Relaxed structures from a DFT study of P on O's site in Dy2O3 (Ia-3)

They can include metastable forms and reference structures, such as a clean host or a free molecule. Learned potentials proposed many of the starting structures, and made any amorphous part.

A periodic cell (Dy32O47P, charge +5), relaxed in DD-RSH-CAM:
80
Lattice="0 0 -10.5989 0 10.5989 0 10.5989 0 0" pbc="T T T"
Dy 7.881 2.375 -10.564
Dy 5.294 0.026 -10.547
Dy 0.014 5.306 -10.528
Dy 2.824 8.204 -10.449
Dy 0.095 0.151 -10.339
O 3.785 1.379 -9.564
O 6.845 3.944 -9.573
O 1.507 6.688 -9.556
O 9.169 9.316 -9.55
O 9.519 1.582 -9.246
O 1.08 3.786 -9.229
O 6.384 6.825 -9.243
O 4.294 9.104 -9.195
O 1.434 9.557 -9.155
O 6.669 1.07 -9.12
O 3.962 4.282 -9.123
O 9.24 6.386 -9.106
Dy 5.332 2.708 -8.315
Dy 0.011 7.928 -8.309
Dy 8.243 0.022 -7.951
Dy 2.355 5.322 -7.964
Dy 7.635 5.318 -7.961
Dy 3.042 0.013 -7.949
Dy 0.012 2.705 -7.595
Dy 5.329 7.927 -7.614
O 9.236 4.247 -6.81
O 3.962 6.351 -6.796
O 6.673 9.558 -6.792
O 1.439 1.085 -6.71
O 4.323 1.517 -6.733
O 6.37 3.817 -6.681
O 1.074 6.836 -6.688
O 9.54 9.068 -6.646
O 1.515 3.953 -6.37
O 6.843 6.694 -6.353
O 3.801 9.246 -6.356
O 9.172 1.323 -6.331
Dy 2.867 2.456 -5.497
Dy 0.085 10.48 -5.543
Dy 0.018 5.317 -5.385
Dy 5.295 10.596 -5.362
Dy 7.965 2.971 -5.318
Dy 5.357 5.332 -5.308
Dy 2.702 7.603 -5.323
Dy 7.882 8.251 -5.347
O 6.714 1.386 -4.276
O 3.861 3.971 -4.284
O 9.13 6.734 -4.243
O 1.488 9.251 -4.195
O 9.663 3.781 -3.973
O 3.789 1.149 -3.885
O 4.289 6.816 -3.929
O 6.344 9.113 -3.94
O 6.734 4.254 -3.815
O 1.422 6.286 -3.846
O 9.309 9.76 -3.576
Dy 5.305 2.73 -3.015
Dy 0.048 7.708 -3.04
Dy 2.48 0.007 -2.657
Dy 7.312 0.013 -2.652
P 10.257 0.06 -2.705
Dy 3.062 5.321 -2.659
Dy 8.287 5.306 -2.655
Dy 0.066 2.904 -2.271
Dy 5.314 7.901 -2.296
O 0.357 9.635 -1.752
O 9.317 0.868 -1.745
O 1.414 4.352 -1.478
O 6.735 6.367 -1.506
O 3.817 9.501 -1.45
O 6.336 1.514 -1.372
O 4.293 3.833 -1.386
O 9.634 6.779 -1.364
O 1.496 1.424 -1.183
O 9.154 3.861 -1.084
O 3.85 6.678 -1.03
O 6.721 9.241 -1.032
Dy 2.708 3.034 -0.005
Dy 5.352 5.318 -0.004
Dy 7.983 7.66 -0.007

A periodic cell (Dy32O47P, charge +4, net moment 1 μB), relaxed in DD-RSH-CAM:
80
Lattice="0 0 -10.5989 0 10.5989 0 10.5989 0 0" pbc="T T T"
Dy 5.28 0.032 -10.559
Dy 7.888 2.379 -10.568
Dy 0.006 5.289 -10.55
Dy 2.797 8.226 -10.481
Dy 0.106 0.161 -10.308
O 3.784 1.384 -9.565
O 6.837 3.945 -9.577
O 1.498 6.692 -9.568
O 9.161 9.315 -9.529
O 9.508 1.592 -9.235
O 1.081 3.795 -9.238
O 6.385 6.824 -9.249
O 4.287 9.095 -9.215
O 6.66 1.067 -9.114
O 3.962 4.286 -9.132
O 9.24 6.387 -9.114
O 1.436 9.54 -9.145
Dy 5.314 2.701 -8.301
Dy 0.009 7.934 -8.294
Dy 2.357 5.327 -7.974
Dy 7.636 5.321 -7.969
Dy 3.046 0.02 -7.943
Dy 8.253 0.031 -7.938
Dy 0.02 2.714 -7.607
Dy 5.336 7.937 -7.62
O 1.418 1.072 -6.797
O 9.245 4.265 -6.819
O 3.962 6.366 -6.807
O 6.692 9.55 -6.801
O 4.306 1.505 -6.719
O 6.373 3.827 -6.693
O 1.077 6.83 -6.686
O 9.571 9.106 -6.614
O 1.531 3.957 -6.393
O 6.849 6.697 -6.36
O 3.816 9.246 -6.355
O 9.166 1.356 -6.333
Dy 0.099 10.567 -5.494
Dy 5.31 0.017 -5.365
Dy 2.801 2.445 -5.423
Dy 0.034 5.295 -5.376
Dy 7.903 8.254 -5.35
Dy 7.965 2.996 -5.323
Dy 5.349 5.331 -5.321
Dy 2.699 7.616 -5.324
O 6.771 1.389 -4.282
O 3.879 3.962 -4.29
O 9.142 6.73 -4.251
O 1.484 9.254 -4.188
O 9.599 3.823 -3.965
O 3.934 1.098 -3.861
O 1.433 6.281 -3.853
O 4.283 6.811 -3.939
O 6.358 9.101 -3.946
O 6.721 4.274 -3.826
O 9.293 9.711 -3.52
Dy 5.327 2.723 -3.024
Dy 0.056 7.699 -3.044
Dy 7.305 0.007 -2.65
Dy 2.453 0.085 -2.702
Dy 3.06 5.299 -2.671
Dy 8.293 5.293 -2.655
P 10.242 10.598 -2.633
Dy 0.114 2.863 -2.351
Dy 5.29 7.912 -2.305
O 9.299 0.824 -1.69
O 0.338 9.571 -1.679
O 1.412 4.339 -1.485
O 6.722 6.377 -1.511
O 3.79 9.526 -1.471
O 6.344 1.517 -1.369
O 4.297 3.823 -1.392
O 9.624 6.771 -1.372
O 1.476 1.411 -1.126
O 9.16 3.845 -1.102
O 3.836 6.677 -1.038
O 6.703 9.238 -1.029
Dy 2.7 3.034 -0.009
Dy 5.348 5.321 -0.014
Dy 7.983 7.665 -0.011

A periodic cell (Dy32O47P, charge +3), relaxed in DD-RSH-CAM:
80
Lattice="0 0 -10.5989 0 10.5989 0 10.5989 0 0" pbc="T T T"
Dy 5.309 0.017 -10.554
Dy 7.947 2.353 -10.592
Dy 0.024 5.344 -10.551
Dy 7.951 7.617 -10.589
Dy 0.119 10.498 -10.585
Dy 2.784 8.188 -10.492
O 3.801 1.393 -9.573
O 6.862 3.932 -9.572
O 9.152 9.239 -9.594
O 1.522 6.661 -9.503
O 9.604 1.474 -9.345
O 1.074 3.809 -9.239
O 6.345 6.799 -9.222
O 4.311 9.167 -9.176
O 6.707 1.089 -9.13
O 3.954 4.259 -9.117
O 9.237 6.362 -9.096
O 1.387 9.579 -9.051
Dy 5.344 2.692 -8.32
Dy 0.019 7.925 -8.302
Dy 3.016 0.027 -7.974
Dy 8.278 0.007 -8.018
Dy 2.35 5.306 -7.938
Dy 7.628 5.317 -7.949
Dy 10.591 2.695 -7.651
Dy 5.311 7.957 -7.609
O 9.232 4.258 -6.802
O 3.949 6.367 -6.782
O 6.665 9.589 -6.805
O 1.419 1.131 -6.726
O 4.291 1.548 -6.717
O 6.36 3.827 -6.677
O 1.074 6.839 -6.671
O 9.52 9.069 -6.685
O 9.132 1.349 -6.405
O 3.774 9.259 -6.359
O 1.478 3.956 -6.345
O 6.835 6.708 -6.341
Dy 0.051 10.516 -5.582
Dy 2.811 2.427 -5.45
Dy 5.255 0.007 -5.353
Dy 7.959 2.981 -5.318
Dy 5.342 5.342 -5.298
Dy 10.591 5.378 -5.345
Dy 2.669 7.632 -5.306
Dy 7.901 8.289 -5.333
O 6.677 1.408 -4.294
O 3.822 3.987 -4.279
O 1.443 9.299 -4.253
O 9.129 6.793 -4.211
O 9.624 3.837 -3.967
O 6.323 9.119 -3.955
O 3.741 1.119 -3.852
O 4.273 6.835 -3.931
O 6.708 4.259 -3.807
O 1.384 6.375 -3.799
O 9.225 9.842 -3.729
Dy 5.256 2.714 -3.014
Dy 0.098 7.902 -2.889
P 10.206 0.177 -2.819
Dy 7.29 0.035 -2.668
Dy 3.03 5.359 -2.654
Dy 8.297 5.352 -2.668
Dy 2.401 10.467 -2.556
Dy 0.036 2.917 -2.292
Dy 5.326 7.914 -2.296
O 9.226 1.028 -1.834
O 1.408 4.354 -1.484
O 6.711 6.347 -1.498
O 4.013 9.552 -1.48
O 6.338 1.545 -1.373
O 4.252 3.829 -1.388
O 9.562 6.797 -1.352
O 1.459 1.41 -1.201
O 1.286 8.868 -1.239
O 9.154 3.912 -1.077
O 3.877 6.663 -1.04
O 6.795 9.241 -1.035
Dy 2.672 3.01 -0.016
Dy 5.34 5.29 -0.01

A periodic cell (Dy32O47P, charge +2, net moment 1 μB), relaxed in DD-RSH-CAM:
80
Lattice="0 0 -10.5989 0 10.5989 0 10.5989 0 0" pbc="T T T"
Dy 7.923 2.28 -10.568
Dy 2.693 3.001 -10.57
Dy 2.668 8.263 -10.589
Dy 0.008 10.55 -10.572
Dy 0.009 5.333 -10.537
O 3.8 1.363 -9.551
O 6.805 3.918 -9.554
O 1.501 6.684 -9.55
O 9.13 9.19 -9.591
O 9.575 1.478 -9.237
O 1.047 3.78 -9.211
O 6.354 6.783 -9.241
O 4.253 9.099 -9.235
O 6.654 1.027 -9.136
O 3.949 4.252 -9.115
O 9.228 6.344 -9.078
O 1.379 9.557 -9.08
Dy 5.321 2.645 -8.334
Dy 0.008 7.94 -8.32
Dy 2.368 5.33 -7.982
Dy 7.614 5.29 -7.96
Dy 8.214 10.526 -8.024
Dy 3.001 10.581 -7.95
Dy 10.592 2.621 -7.57
Dy 5.296 7.93 -7.629
O 3.944 6.351 -6.767
O 6.648 9.512 -6.784
O 1.415 1.047 -6.664
O 4.332 1.482 -6.71
O 6.318 3.787 -6.682
O 9.223 4.236 -6.745
O 1.074 6.851 -6.68
O 9.501 9.012 -6.703
O 8.955 1.245 -6.476
O 1.59 4.004 -6.404
O 6.808 6.653 -6.367
O 3.805 9.226 -6.355
Dy 10.498 10.434 -5.456
Dy 2.861 2.413 -5.442
Dy 7.858 2.9 -5.405
Dy 0.048 5.425 -5.411
Dy 5.344 5.332 -5.279
Dy 2.683 7.638 -5.289
Dy 7.906 8.241 -5.289
Dy 5.298 10.554 -5.295
P 0.12 2.533 -4.574
O 6.759 1.343 -4.25
O 3.874 3.956 -4.253
O 9.111 6.604 -4.251
O 1.478 9.318 -4.255
O 9.717 3.608 -3.878
O 4.259 6.802 -3.921
O 6.343 9.088 -3.919
O 3.818 1.099 -3.848
O 6.769 4.197 -3.828
O 1.37 6.364 -3.825
O 9.227 9.524 -3.836
Dy 5.312 2.647 -2.985
Dy 0.001 7.946 -2.977
Dy 2.988 5.298 -2.651
Dy 8.278 5.313 -2.612
Dy 2.382 10.527 -2.601
Dy 7.621 10.585 -2.649
Dy 5.316 7.928 -2.308
Dy 0.001 2.68 -1.929
O 6.693 6.323 -1.526
O 3.932 9.536 -1.521
O 9.224 1.016 -1.446
O 6.346 1.481 -1.381
O 4.262 3.8 -1.38
O 1.395 4.299 -1.415
O 9.559 6.79 -1.369
O 1.076 9.078 -1.367
O 1.54 1.347 -1.089
O 9.075 3.954 -0.996
O 3.818 6.664 -1.048
O 6.795 9.214 -1.046
Dy 5.316 5.29 -0.015
Dy 7.95 7.599 -0.007
Dy 5.295 10.589 -0.014

A periodic cell (Dy32O47P, charge +1), relaxed in DD-RSH-CAM:
80
Lattice="0 0 -10.5989 0 10.5989 0 10.5989 0 0" pbc="T T T"
Dy 7.919 2.274 -10.554
Dy 2.694 3 -10.571
Dy 2.662 8.271 -10.595
Dy 0.005 10.539 -10.563
Dy 0.006 5.337 -10.541
O 1.483 6.705 -9.566
O 9.134 9.179 -9.583
O 3.799 1.362 -9.541
O 6.81 3.913 -9.53
O 9.585 1.478 -9.244
O 1.043 3.783 -9.246
O 6.362 6.776 -9.236
O 4.253 9.096 -9.235
O 6.642 1.022 -9.13
O 3.97 4.25 -9.128
O 9.228 6.348 -9.075
O 1.38 9.544 -9.071
Dy 5.323 2.644 -8.3
Dy 0.005 7.93 -8.279
Dy 2.394 5.359 -8.02
Dy 8.213 10.524 -8.019
Dy 7.634 5.279 -7.937
Dy 2.997 10.584 -7.934
Dy 0.017 2.625 -7.575
Dy 5.306 7.933 -7.626
O 3.957 6.36 -6.774
O 6.648 9.512 -6.778
O 1.402 1.025 -6.682
O 4.311 1.48 -6.696
O 6.359 3.773 -6.657
O 9.257 4.237 -6.745
O 1.076 6.811 -6.659
O 9.488 9.035 -6.692
O 8.944 1.268 -6.526
O 1.683 4.004 -6.538
O 6.809 6.648 -6.364
O 3.81 9.221 -6.35
Dy 2.793 2.451 -5.43
Dy 10.469 10.496 -5.411
Dy 7.941 2.894 -5.35
Dy 0.132 5.274 -5.346
Dy 5.349 5.314 -5.283
Dy 2.677 7.63 -5.291
Dy 7.923 8.226 -5.284
Dy 5.294 10.567 -5.293
P 0.145 2.504 -4.477
O 3.871 3.959 -4.254
O 9.148 6.586 -4.274
O 1.47 9.319 -4.263
O 6.772 1.341 -4.245
O 4.268 6.797 -3.918
O 6.343 9.085 -3.917
O 3.821 1.096 -3.843
O 9.652 3.667 -3.818
O 6.747 4.208 -3.814
O 1.402 6.363 -3.807
O 9.21 9.494 -3.819
Dy 5.31 2.642 -2.996
Dy 0.005 7.932 -2.995
Dy 2.997 5.288 -2.64
Dy 8.299 5.298 -2.633
Dy 2.361 10.543 -2.612
Dy 7.627 10.583 -2.644
Dy 5.316 7.928 -2.306
Dy 10.578 2.672 -1.915
O 6.7 6.326 -1.529
O 3.922 9.543 -1.528
O 9.204 0.999 -1.411
O 6.338 1.481 -1.379
O 4.273 3.794 -1.381
O 1.398 4.305 -1.408
O 9.559 6.792 -1.378
O 1.073 9.078 -1.375
O 1.535 1.344 -1.071
O 9.055 3.962 -0.965
O 3.826 6.661 -1.033
O 6.79 9.215 -1.036
Dy 5.341 5.281 -0.017
Dy 7.955 7.594 -0.007
Dy 5.285 10.593 -0.013

A periodic cell (Dy32O47P, net moment 1 μB), relaxed in DD-RSH-CAM:
80
Lattice="0 0 -10.5989 0 10.5989 0 10.5989 0 0" pbc="T T T"
Dy 7.902 2.287 -10.553
Dy 2.67 3.007 -10.564
Dy 7.938 7.609 -10.593
Dy 0.004 10.569 -10.563
Dy 10.589 5.361 -10.538
O 3.812 1.366 -9.568
O 1.489 6.708 -9.571
O 9.126 9.197 -9.579
O 6.79 3.921 -9.517
O 4.274 9.062 -9.276
O 9.558 1.492 -9.233
O 1.025 3.805 -9.236
O 6.364 6.76 -9.22
O 6.639 1.019 -9.136
O 3.952 4.25 -9.108
O 9.221 6.36 -9.062
O 1.391 9.519 -9.108
Dy 5.33 2.646 -8.298
Dy 0.01 7.926 -8.277
Dy 2.356 5.355 -7.999
Dy 8.226 10.546 -8.004
Dy 3.032 10.554 -7.98
Dy 7.646 5.263 -7.915
Dy 0.032 2.606 -7.575
Dy 5.308 7.918 -7.627
O 1.425 0.975 -6.875
O 3.953 6.341 -6.782
O 6.653 9.507 -6.794
O 4.351 1.424 -6.731
O 9.274 4.218 -6.727
O 9.48 9.028 -6.724
O 6.384 3.756 -6.639
O 1.057 6.788 -6.644
O 8.991 1.276 -6.482
O 1.657 3.98 -6.51
O 6.81 6.643 -6.361
O 3.816 9.196 -6.358
Dy 2.822 2.412 -5.482
Dy 10.554 10.466 -5.465
Dy 8.019 2.911 -5.263
Dy 5.352 5.295 -5.286
Dy 2.668 7.602 -5.296
Dy 7.945 8.23 -5.295
Dy 5.308 10.553 -5.293
Dy 0.113 5.181 -5.244
P 0.444 2.224 -4.331
O 3.863 3.938 -4.281
O 9.149 6.627 -4.268
O 1.498 9.284 -4.274
O 6.784 1.34 -4.241
O 3.865 1.075 -3.866
O 4.27 6.782 -3.922
O 6.36 9.073 -3.921
O 9.232 9.512 -3.851
O 9.511 3.826 -3.754
O 6.693 4.229 -3.788
O 1.408 6.357 -3.787
Dy 5.306 2.635 -3.001
Dy 0.008 7.943 -3.008
Dy 2.298 0.031 -2.657
Dy 7.652 10.591 -2.659
Dy 2.996 5.266 -2.648
Dy 8.269 5.337 -2.631
Dy 5.29 7.947 -2.314
Dy 10.514 2.747 -1.908
O 3.891 9.58 -1.559
O 6.655 6.365 -1.498
O 9.182 1.019 -1.391
O 6.338 1.484 -1.386
O 4.263 3.787 -1.375
O 1.39 4.342 -1.384
O 9.547 6.833 -1.368
O 1.054 9.123 -1.399
O 6.79 9.226 -1.053
O 1.495 1.387 -1.042
O 3.806 6.661 -1.049
O 8.998 4.02 -0.915
Dy 5.32 5.292 -0.006
Dy 2.646 8.286 -0.035
Dy 5.281 10.597 -0.043

A periodic cell (Dy32O47P, charge -1), relaxed in DD-RSH-CAM:
80
Lattice="0 0 -10.5989 0 10.5989 0 10.5989 0 0" pbc="T T T"
Dy 7.903 2.301 -10.559
Dy 2.641 3.008 -10.566
Dy 5.295 5.298 -10.594
Dy 7.926 7.622 -10.583
Dy 0.005 10.593 -10.575
Dy 10.573 5.365 -10.547
O 3.819 1.37 -9.581
O 1.487 6.705 -9.576
O 9.116 9.213 -9.573
O 6.777 3.927 -9.514
O 4.282 9.047 -9.29
O 9.543 1.506 -9.228
O 1.008 3.82 -9.23
O 6.358 6.754 -9.209
O 6.646 1.023 -9.138
O 3.933 4.245 -9.091
O 9.212 6.365 -9.058
O 1.393 9.509 -9.129
Dy 5.33 2.642 -8.301
Dy 0.011 7.927 -8.283
Dy 2.322 5.347 -7.984
Dy 3.049 10.543 -8.002
Dy 8.243 10.568 -7.99
Dy 7.646 5.257 -7.906
Dy 0.028 2.611 -7.576
Dy 5.306 7.914 -7.623
O 1.425 0.975 -6.988
O 4.382 1.38 -6.757
O 3.949 6.327 -6.795
O 6.663 9.502 -6.812
O 9.27 4.219 -6.714
O 9.482 9.031 -6.744
O 6.384 3.752 -6.634
O 1.045 6.779 -6.644
O 1.625 3.963 -6.483
O 9.031 1.295 -6.447
O 6.81 6.641 -6.358
O 3.816 9.181 -6.358
Dy 2.85 2.392 -5.504
Dy 0.022 10.474 -5.478
Dy 5.346 5.288 -5.288
Dy 2.66 7.577 -5.3
Dy 7.966 8.24 -5.308
Dy 5.324 10.543 -5.295
Dy 8.042 2.933 -5.22
Dy 0.094 5.12 -5.178
O 3.868 3.93 -4.289
O 9.152 6.661 -4.268
O 1.514 9.222 -4.279
O 6.807 1.339 -4.237
P 0.737 1.97 -4.184
O 3.954 1.039 -3.86
O 4.266 6.773 -3.923
O 6.375 9.061 -3.924
O 9.243 9.517 -3.868
O 6.65 4.251 -3.774
O 1.404 6.339 -3.777
O 9.397 3.935 -3.738
Dy 5.306 2.628 -2.999
Dy 0.012 7.953 -3.014
Dy 2.266 0.084 -2.707
Dy 2.99 5.241 -2.655
Dy 7.673 10.59 -2.667
Dy 8.236 5.382 -2.631
Dy 5.271 7.961 -2.319
Dy 10.475 2.787 -1.987
O 6.613 6.394 -1.465
O 3.897 9.582 -1.55
O 9.171 1.043 -1.394
O 6.344 1.486 -1.385
O 4.253 3.778 -1.367
O 1.371 4.354 -1.383
O 9.535 6.861 -1.357
O 1.042 9.148 -1.41
O 3.784 6.654 -1.058
O 6.795 9.234 -1.061
O 1.464 1.41 -1.001
O 8.961 4.056 -0.909
Dy 5.281 0 -0.056
Dy 2.634 8.298 -0.059

A periodic cell (Dy32O47P, charge +2, atomic moments summing to 0.6 μB), relaxed in r2SCAN:
80
Lattice="0 0 -10.5989 0 10.5989 0 10.5989 0 0" pbc="T T T"
Dy 2.656 3.004 -10.577
Dy -0.001 5.301 -10.551
Dy 5.311 5.298 -10.588
Dy 7.949 7.618 -10.588
Dy 5.269 0.001 -10.548
Dy 7.894 2.372 -10.528
Dy 2.72 8.214 -10.534
Dy 0.135 10.499 -10.433
O 3.779 1.377 -9.556
O 6.819 3.931 -9.541
O 1.484 6.651 -9.518
O 9.132 9.221 -9.517
O 9.554 1.482 -9.307
O 1.056 3.805 -9.225
O 6.346 6.795 -9.215
O 4.286 9.128 -9.191
O 6.663 1.071 -9.076
O 3.934 4.252 -9.098
O 9.218 6.34 -9.086
O 1.399 9.508 -9.021
Dy 5.293 2.667 -8.264
Dy 10.592 7.903 -8.24
Dy 3.018 0.003 -7.934
Dy 8.275 0.003 -7.938
Dy 2.329 5.305 -7.935
Dy 7.603 5.314 -7.929
Dy 10.592 2.688 -7.63
Dy 5.302 7.949 -7.602
O 1.379 1.069 -6.846
O 9.219 4.264 -6.801
O 3.943 6.352 -6.782
O 6.669 9.554 -6.792
O 4.257 1.496 -6.689
O 6.344 3.82 -6.664
O 1.062 6.805 -6.65
O 9.557 9.115 -6.604
O 9.126 1.375 -6.358
O 1.478 3.947 -6.359
O 6.828 6.698 -6.324
O 3.784 9.227 -6.339
Dy 0.107 0.062 -5.407
Dy 5.245 0.012 -5.335
Dy 2.694 2.377 -5.333
Dy 7.95 2.991 -5.297
Dy 5.317 5.322 -5.29
Dy 10.589 5.33 -5.329
Dy 2.66 7.612 -5.294
Dy 7.912 8.282 -5.309
O 6.717 1.395 -4.297
O 3.827 3.954 -4.258
O 9.129 6.76 -4.205
O 1.453 9.223 -4.238
O 1.129 1.629 -4.02
O 9.557 3.873 -3.956
O 6.287 9.075 -3.95
O 4.254 6.803 -3.915
O 3.919 1.045 -3.784
O 6.683 4.267 -3.805
O 1.383 6.32 -3.785
O 9.152 9.694 -3.623
Dy 5.273 2.696 -3.004
Dy 0.096 7.853 -2.911
Dy 7.234 10.593 -2.672
Dy 2.261 0.006 -2.631
Dy 3.035 5.316 -2.647
Dy 8.289 5.308 -2.647
P 9.872 0.13 -2.523
Dy 0.148 2.861 -2.414
Dy 5.268 7.92 -2.275
O 1.411 4.331 -1.48
O 6.683 6.338 -1.479
O 3.929 9.578 -1.481
O 4.257 3.804 -1.363
O 6.375 1.534 -1.347
O 9.555 6.755 -1.345
O 1.165 8.95 -1.247
O 9.153 3.812 -1.094
O 1.37 1.414 -1.035
O 3.835 6.653 -1.026
O 6.738 9.216 -1.009
